Computed properties of Ca4MgZnO6 (C2/m)

This crystal was derived from Ca2CdO3 (P-3m1) by replacing Cd by Zn, then replacing 50% of the Zn by Mg in an ordered pattern.

Structure relaxed by r2SCAN in a DFT program. Relaxed separately: the hybrid HSE06 and PBEsol.

Computing times, on virtual CPUs of a shared AMD EPYC server
Method | k-points | One run
r2SCAN | 7×7×7 | 1.9 min on 1 CPU
PBEsol | 7×7×7 | 80 s on 1 CPU
r2SCAN+D3(BJ) | 7×7×7 | 59 s on 1 CPU
DD-RSH-CAM | 4×4×4 | 61 s on 2 CPUs
HSE06 | 5×5×5 | 84 s on 2 CPUs
One run is the wall time to compute the 12-atom cell from scratch, at fixed geometry with those k-points, plus any analysis of its bands, orbitals and charges, which differs between methods. One run of DD-RSH-CAM leaves out the run for its permittivity. Semilocal runs correct the energies, forces and stresses of HSE06 for a coarse k-mesh, and a single run's time leaves them out.

The HSE06 k-mesh is coarse, which can put its gap about 0.05 eV off.

The crystal is monoclinic (C2/m). Its primitive cell in POSCAR format:
Ca4MgZnO6
1.0
-3.2664 0 0
0 5.6666 -0.0049
1.6332 -2.8266 -7.9411
O Ca Mg Zn
6 4 1 1
Direct
0.7498 0.7501 0.4995
0.2502 0.2499 0.5005
0.5737 0.9122 0.1474
0.0731 0.4035 0.1462
0.4263 0.0878 0.8526
0.9269 0.5965 0.8538
0.8397 0.1732 0.6793
0.3383 0.6707 0.6765
0.1603 0.8268 0.3207
0.6617 0.3293 0.3235
0 0 0
0.5 0.5 0

Ca has 6 O at 2.33 to 2.37 Å; Mg has 6 O at 2.21 Å; Zn has 6 O at 2.22 to 2.25 Å.

At 0 K, r2SCAN finds no imaginary vibration at the zone centre.

Property | r2SCAN | HSE06 | PBEsol
Band gap (eV) | 4.30 | 5.28 | 3.61
Formation energy (eV/atom) | −2.834 | −2.637 | −2.668
Volume per atom (Å³) | 12.25 | 12.27 | 12.11
Mean static permittivity | 17.6 | n/a | 18.6
Bulk modulus (GPa) | n/a | 130 | 129
Harmonic-mean electron mass (m_e) | 0.427 | 0.402 | 0.401

In r2SCAN the gap is indirect; the valence edge is mainly O p; the conduction edge is mainly Ca s, O s and Zn s. The hybrid DD-RSH-CAM in a DFT program disagrees on the band gap, giving 6.87 eV.